Trigonal Hg5ZnS3Se3 from first principles

The starting structure is that of HgS (P6_3mc), with 1/2 of the S replaced by Se and 1/6 of the Hg replaced by Zn in one ordered arrangement.

Method
We optimised the atoms and lattice with plane-wave r2SCAN in VASP, keeping the symmetry. We then ran the hybrid HSE06 (VASP) on the result. For comparison we relaxed it with PBEsol (VASP).

Computing times, on virtual CPUs of a shared Intel Xeon server
Method | k-points | One run
r2SCAN (VASP) | 8×8×2 | not given
r2SCAN (GPAW) | 8×8×2 | 11 min on 8 CPUs
PBEsol (VASP) | 8×8×2 | not given
HSE06 (VASP) | 4×4×1 | not given
One run is the wall time to compute the 12-atom cell from scratch, at fixed geometry with those k-points, plus any analysis of its bands, orbitals and charges, which differs between methods. Semilocal runs correct the energies, forces and stresses of HSE06 (VASP) for a coarse k-mesh, and a single run's time leaves them out.

Spin-orbit coupling is left out of the properties listed below, though the crystal holds Hg. The formation energy's elemental references include the S8 molecule. The HSE06 k-mesh is coarse, which can put its gap about 0.1 eV off.

Structure
data_Hg5ZnS3Se3
_symmetry_space_group_name_H-M 'P3m1'
_symmetry_Int_Tables_number 156
_cell_length_a 4.214
_cell_length_b 4.214
_cell_length_c 20.848
_cell_angle_alpha 90
_cell_angle_beta 90
_cell_angle_gamma 120
loop_
_atom_site_label
_atom_site_fract_x
_atom_site_fract_y
_atom_site_fract_z
S1 0.6667 0.3333 0.2914
S2 0.6667 0.3333 0.9497
S3 0.3333 0.6667 0.7856
Zn1 0.3333 0.6667 0.6736
Se1 0.3333 0.6667 0.1188
Se2 0.6667 0.3333 0.6391
Se3 0.3333 0.6667 0.4607
Hg1 0.6667 0.3333 0.1692
Hg2 0.3333 0.6667 0.9908
Hg3 0.6667 0.3333 0.5115
Hg4 0.3333 0.6667 0.3327
Hg5 0.6667 0.3333 0.8269

Stability
At 0 K, the machine-learned potential PET-OMat-S finds no imaginary vibration in a supercell of 48 atoms.

Properties
Band gap (eV): r2SCAN gives 0.00, HSE06 gives 0.24, PBEsol gives 0.00
Formation energy (eV/atom): r2SCAN gives −0.308, PBEsol gives −0.254
Volume per atom (Å³): r2SCAN gives 26.72, PBEsol gives 26.12

It has no band gap in r2SCAN. In GPAW, r2SCAN gives a formation energy of −0.354 eV/atom.